Relaxed structures: MgTi3C

In MgTi3C, one Mg atom in 8 was replaced by In or Sn. All runs used one cell of 40 atoms, in which the atoms and the lattice relaxed.

MgTi3C (Pm-3m), relaxed in HSE12:
{"group": "Pm-3m", "cell": {"a": 4.214}, "sites": [["C", "1b", 0.5, 0.5, 0.5], ["Mg", "1a", 0, 0, 0], ["Ti", "3c", 0, 0.5, 0.5]]}

In substituting for Mg in MgTi3C (Pm-3m), 1 in 8, relaxed in r2SCAN:
{"group": "Pm-3m", "cell": {"a": 8.488}, "sites": [["C", "8g", 0.2504, 0.2504, 0.2504], ["In", "1a", 0, 0, 0], ["Mg", "1b", 0.5, 0.5, 0.5], ["Mg", "3c", 0, 0.5, 0.5], ["Mg", "3d", 0, 0, 0.5], ["Ti", "12i", 0, 0.2497, 0.2497], ["Ti", "12j", 0.2496, 0.2496, 0.5]]}

In substituting for Mg in MgTi3C (Pm-3m), 1 in 8, relaxed in PBEsol:
{"group": "Pm-3m", "cell": {"a": 8.429}, "sites": [["C", "8g", 0.2504, 0.2504, 0.2504], ["In", "1a", 0, 0, 0], ["Mg", "1b", 0.5, 0.5, 0.5], ["Mg", "3c", 0, 0.5, 0.5], ["Mg", "3d", 0, 0, 0.5], ["Ti", "12i", 0, 0.2494, 0.2494], ["Ti", "12j", 0.2496, 0.2496, 0.5]]}

In substituting for Mg in MgTi3C (Pm-3m), 1 in 8, relaxed in HSE12:
{"group": "Pm-3m", "cell": {"a": 8.424}, "sites": [["C", "8g", 0.2505, 0.2505, 0.2505], ["In", "1a", 0, 0, 0], ["Mg", "1b", 0.5, 0.5, 0.5], ["Mg", "3c", 0, 0.5, 0.5], ["Mg", "3d", 0, 0, 0.5], ["Ti", "12i", 0, 0.25, 0.25], ["Ti", "12j", 0.2496, 0.2496, 0.5]]}

In substituting for Mg in MgTi3C (Pm-3m), 1 in 8, relaxed in HSE06:
{"group": "Pm-3m", "cell": {"a": 8.441}, "sites": [["C", "8g", 0.2505, 0.2505, 0.2505], ["In", "1a", 0, 0, 0], ["Mg", "1b", 0.5, 0.5, 0.5], ["Mg", "3c", 0, 0.5, 0.5], ["Mg", "3d", 0, 0, 0.5], ["Ti", "12i", 0, 0.25, 0.25], ["Ti", "12j", 0.2496, 0.2496, 0.5]]}

Sn substituting for Mg in MgTi3C (Pm-3m), 1 in 8, relaxed in r2SCAN:
{"group": "Pm-3m", "cell": {"a": 8.485}, "sites": [["C", "8g", 0.2506, 0.2506, 0.2506], ["Mg", "1b", 0.5, 0.5, 0.5], ["Mg", "3c", 0, 0.5, 0.5], ["Mg", "3d", 0, 0, 0.5], ["Sn", "1a", 0, 0, 0], ["Ti", "12i", 0, 0.2495, 0.2495], ["Ti", "12j", 0.2494, 0.2494, 0.5]]}

Sn substituting for Mg in MgTi3C (Pm-3m), 1 in 8, relaxed in PBEsol:
{"group": "Pm-3m", "cell": {"a": 8.425}, "sites": [["C", "8g", 0.2506, 0.2506, 0.2506], ["Mg", "1b", 0.5, 0.5, 0.5], ["Mg", "3c", 0, 0.5, 0.5], ["Mg", "3d", 0, 0, 0.5], ["Sn", "1a", 0, 0, 0], ["Ti", "12i", 0, 0.2491, 0.2491], ["Ti", "12j", 0.2494, 0.2494, 0.5]]}

Sn substituting for Mg in MgTi3C (Pm-3m), 1 in 8, relaxed in HSE12:
{"group": "Pm-3m", "cell": {"a": 8.42}, "sites": [["C", "8g", 0.2508, 0.2508, 0.2508], ["Mg", "1b", 0.5, 0.5, 0.5], ["Mg", "3c", 0, 0.5, 0.5], ["Mg", "3d", 0, 0, 0.5], ["Sn", "1a", 0, 0, 0], ["Ti", "12i", 0, 0.2496, 0.2496], ["Ti", "12j", 0.2493, 0.2493, 0.5]]}

Sn substituting for Mg in MgTi3C (Pm-3m), 1 in 8, relaxed in HSE06:
{"group": "Pm-3m", "cell": {"a": 8.437}, "sites": [["C", "8g", 0.2508, 0.2508, 0.2508], ["Mg", "1b", 0.5, 0.5, 0.5], ["Mg", "3c", 0, 0.5, 0.5], ["Mg", "3d", 0, 0, 0.5], ["Sn", "1a", 0, 0, 0], ["Ti", "12i", 0, 0.2496, 0.2496], ["Ti", "12j", 0.2494, 0.2494, 0.5]]}
